Relaxed structures: MgSiO3

In MgSiO3, every Si atom was replaced by Ge or Sn. Each began in the structure of MgSiO3, and the atoms and the lattice relaxed within its symmetry.

MgSiO3 (R32), relaxed in r2SCAN (our DFT code):
{"group": "R32", "cell": {"a": 4.84, "c": 12.774}, "sites": [["Mg", "6c", 0, 0, 0.3937], ["O", "9d", 0, 0.7264, 0], ["O", "9e", 0, 0.349, 0.5], ["Si", "6c", 0, 0, 0.0982]]}

MgSiO3 (R32), relaxed in LDA (VASP):
{"group": "R32", "cell": {"a": 4.813, "c": 12.706}, "sites": [["Mg", "6c", 0, 0, 0.3938], ["O", "9d", 0, 0.7254, 0], ["O", "9e", 0, 0.3465, 0.5], ["Si", "6c", 0, 0, 0.0985]]}

MgSiO3 (R32), relaxed in r2SCAN+D3(BJ)-ATM (our DFT code):
{"group": "R32", "cell": {"a": 4.829, "c": 12.749}, "sites": [["Mg", "6c", 0, 0, 0.3938], ["O", "9d", 0, 0.7261, 0], ["O", "9e", 0, 0.3487, 0.5], ["Si", "6c", 0, 0, 0.0982]]}

MgSiO3 (R32), relaxed in HSE06 (VASP):
{"group": "R32", "cell": {"a": 4.836, "c": 12.753}, "sites": [["Mg", "6c", 0, 0, 0.3935], ["O", "9d", 0, 0.7271, 0], ["O", "9e", 0, 0.3496, 0.5], ["Si", "6c", 0, 0, 0.0982]]}

MgGeO3 (R32), relaxed in LDA (VASP):
{"group": "R32", "cell": {"a": 4.962, "c": 13.246}, "sites": [["Ge", "6c", 0, 0, 0.1001], ["Mg", "6c", 0, 0, 0.3936], ["O", "9d", 0, 0.7161, 0], ["O", "9e", 0, 0.327, 0.5]]}

MgGeO3 (R32), relaxed in r2SCAN+D3(BJ)-ATM (our DFT code):
{"group": "R32", "cell": {"a": 4.981, "c": 13.312}, "sites": [["Ge", "6c", 0, 0, 0.0998], ["Mg", "6c", 0, 0, 0.3936], ["O", "9d", 0, 0.7169, 0], ["O", "9e", 0, 0.3299, 0.5]]}

MgSnO3 (R32), relaxed in r2SCAN (our DFT code):
{"group": "R32", "cell": {"a": 5.241, "c": 14.182}, "sites": [["Mg", "6c", 0, 0, 0.3933], ["O", "9d", 0, 0.704, 0], ["O", "9e", 0, 0.3054, 0.5], ["Sn", "6c", 0, 0, 0.1021]]}

MgSnO3 (R32), relaxed in HSE06 (VASP):
{"group": "R32", "cell": {"a": 5.234, "c": 14.179}, "sites": [["Mg", "6c", 0, 0, 0.3932], ["O", "9d", 0, 0.7045, 0], ["O", "9e", 0, 0.3065, 0.5], ["Sn", "6c", 0, 0, 0.102]]}

MgGeO3 (R32), held on the lattice of MgSiO3, relaxed in r2SCAN (our DFT code):
{"group": "R32", "cell": {"a": 4.84, "c": 12.774}, "sites": [["Ge", "6c", 0, 0, 0.1009], ["Mg", "6c", 0, 0, 0.3942], ["O", "9d", 0, 0.7127, 0], ["O", "9e", 0, 0.3252, 0.5]]}

MgGeO3 (R32), held on the lattice of MgSiO3, relaxed in PBEsol (our DFT code):
{"group": "R32", "cell": {"a": 4.858, "c": 12.791}, "sites": [["Ge", "6c", 0, 0, 0.1011], ["Mg", "6c", 0, 0, 0.3936], ["O", "9d", 0, 0.7127, 0], ["O", "9e", 0, 0.3235, 0.5]]}

MgGeO3 (R32), held on the lattice of MgSiO3, relaxed in HSE06 (VASP):
{"group": "R32", "cell": {"a": 4.836, "c": 12.753}, "sites": [["Ge", "6c", 0, 0, 0.101], ["Mg", "6c", 0, 0, 0.394], ["O", "9d", 0, 0.7135, 0], ["O", "9e", 0, 0.3259, 0.5]]}
